Relaxed structures: MgZnO2

In MgZnO2, every Mg atom was replaced by Cu, Cd or Sn. Each began in the structure of MgZnO2, and the atoms and the lattice relaxed within its symmetry.

SnZnO2 (P3m1), unstable to distortion according to a learned potential, relaxed in PBEsol (doubtful):
{"group": "P3m1", "cell": {"a": 3.295, "c": 6.439}, "sites": [["O", "1a", 0, 0, 0.4432], ["O", "1b", "1/3", "2/3", 0.8245], ["Sn", "1a", 0, 0, 0.9985], ["Zn", "1b", "1/3", "2/3", 0.4944]]}
